CsCdZn3As3 (Pmm2)

The starting structure is a calculated one from the Open Quantum Materials Database.

Structure relaxed by r2SCAN in the program VASP. Also run on that structure: the hybrid HSE06 (VASP). Relaxed separately: PBEsol (VASP) and the machine-learned potential PET-MAD-S 1.6.

Computing times, on virtual CPUs of a shared AMD EPYC server
Method | k-points | One run
r2SCAN (VASP) | 6×6×3 | 7 min on 1 CPU
PBEsol (VASP) | 6×6×3 | 1.8 min on 1 CPU
OFR2 (VASP) | 6×6×3 | 3.6 min on 1 CPU
mBJ (VASP) | 6×6×3 | 22 min on 1 CPU
HSE06 (VASP) | 4×4×2 | 3.7 min on 16 CPUs
PET-MAD-S 1.6 | n/a | under 1 s on 1 CPU
One run is the wall time to compute the 8-atom cell from scratch, at fixed geometry with those k-points, plus any analysis of its bands, orbitals and charges, which differs between methods.

Optical values are for the mean permittivity over polarisations, from direct transitions, broadened by 0.1 eV or more, and lack excitons, local fields and phonons. They have a k-mesh of their own (12×12×6), which can leave them a few per cent off. For HSE06 they come from the transitions of r2SCAN, all moved by the difference between the direct gaps, which can jump by a few tenths of an eV where that gap changes its k-point or its bands. The onset of absorption is not the band gap. In tests on known crystals, it was typically 23% too low in PBEsol and 8% too low in r2SCAN, but 9% too high with the hybrid HSE06. In tests on transparent crystals, the index at 589 nm was typically 11% too high in PBEsol and 6% too high in r2SCAN, and 3 or 4% off with the hybrid HSE06. In tests on known crystals, the index and extinction at 193 nm were typically 0.1 off, and at times 0.6. A method whose gap is too narrow can find absorption in a crystal that is really transparent at that wavelength.

data_CsCdZn3As3
_symmetry_space_group_name_H-M 'Pmm2'
_symmetry_Int_Tables_number 25
_cell_length_a 4.235
_cell_length_b 4.309
_cell_length_c 10.773
_cell_angle_alpha 90
_cell_angle_beta 90
_cell_angle_gamma 90
loop_
_atom_site_label
_atom_site_fract_x
_atom_site_fract_y
_atom_site_fract_z
Zn1 0 0.5 0.3403
Zn2 0 0.5 0.6593
Zn3 0.5 0 0.6651
As1 0 0 0.5168
As2 0.5 0.5 0.2135
As3 0.5 0.5 0.785
Cd1 0.5 0 0.3562
Cs1 0 0 0.9985

Property | r2SCAN | HSE06 | PBEsol | PET-MAD-S 1.6
Band gap (eV) | 0.26 | 0.69 | 0.00 | n/a
Formation energy (eV/atom) | −0.367 | n/a | −0.238 | −0.379
Volume per atom (Å³) | 24.57 | n/a | 23.73 | 24.46
Onset of strong absorption (10 per μm), in eV | 2.02 | 2.36 | n/a | n/a
Reflectance at 589 nm (%) | 38.1 | 34.0 | 44.9 | n/a
Refractive index at 589 nm | 4.14 | 3.77 | 4.65 | n/a
Extinction coefficient at 193 nm | 2.09 | 2.33 | 1.99 | n/a
Highest TO phonon at Γ (cm⁻¹) | n/a | n/a | 211 | 216

The r2SCAN gap is so narrow that the bands may be crossed or inverted.

At 0 K, PBEsol finds it unstable, with imaginary vibration at the zone centre (down to 49i cm⁻¹).